Relaxed structures: YSc5N6

In YSc5N6, a fraction x of the Sc atoms was replaced by Al. Every composition used one cell of 12 atoms with 5 of these sites, and the atoms and the lattice relaxed.

YAl5N6 (C2/m), relaxed in PBE:
{"group": "C2/m", "cell": {"a": 15.591, "b": 3.0, "c": 5.212, "beta": 109.47}, "sites": [["Al", "2b", 0, 0.5, 0], ["Al", "4i", 0.1692, 0, 0.0059], ["Al", "4i", 0.1717, 0.5, 0.5001], ["N", "4i", 0.0886, 0, 0.2337], ["N", "4i", 0.0958, 0.5, 0.7823], ["N", "4i", 0.248, 0, 0.7407], ["Y", "2c", 0, 0, 0.5]]}
